Relaxed structures: HfTi3

A uniaxial stress strained HfTi3 along [100]. Positive strain is tensile. Indices refer to the conventional cell of the ordered crystal (Imm2). On the hexagonal axes of the simpler crystal in which Ti and Hf aren't told apart, [100] is of the type <11-20>. The atoms and the rest of the lattice relaxed, so that the only stress is the imposed one.

HfTi3 (Imm2), -2.4% uniaxial strain along [100], relaxed in PBEsol:
{"group": "Imm2", "cell": {"a": 2.919, "b": 9.445, "c": 5.178}, "sites": [["Hf", "2b", 0, 0.5, 0.6683], ["Ti", "2a", 0, 0, 0.6597], ["Ti", "4d", 0, 0.2536, 0.336]]}

HfTi3 (Imm2), -1.2% uniaxial strain along [100], relaxed in PBEsol:
{"group": "Imm2", "cell": {"a": 2.955, "b": 9.42, "c": 5.155}, "sites": [["Hf", "2b", 0, 0.5, 0.6712], ["Ti", "2a", 0, 0, 0.6626], ["Ti", "4d", 0, 0.2537, 0.3331]]}

HfTi3 (Imm2), +1.2% uniaxial strain along [100], relaxed in PBEsol:
{"group": "Imm2", "cell": {"a": 3.027, "b": 9.361, "c": 5.102}, "sites": [["Hf", "2b", 0, 0.5, 0.6775], ["Ti", "2a", 0, 0, 0.6688], ["Ti", "4d", 0, 0.2541, 0.3269]]}

HfTi3 (Imm2), +2.4% uniaxial strain along [100], relaxed in PBEsol:
{"group": "Imm2", "cell": {"a": 3.063, "b": 9.322, "c": 5.075}, "sites": [["Hf", "2b", 0, 0.5, 0.3194], ["Ti", "2a", 0, 0, 0.3284], ["Ti", "4d", 0, 0.2544, 0.6761]]}

HfTi3 (Imm2), +2.4% uniaxial strain along [100], other dimensions held, relaxed in PBEsol:
{"group": "Imm2", "cell": {"a": 3.063, "b": 9.393, "c": 5.129}, "sites": [["Hf", "2b", 0, 0.5, 0.6784], ["Ti", "2a", 0, 0, 0.6695], ["Ti", "4d", 0, 0.2542, 0.3261]]}
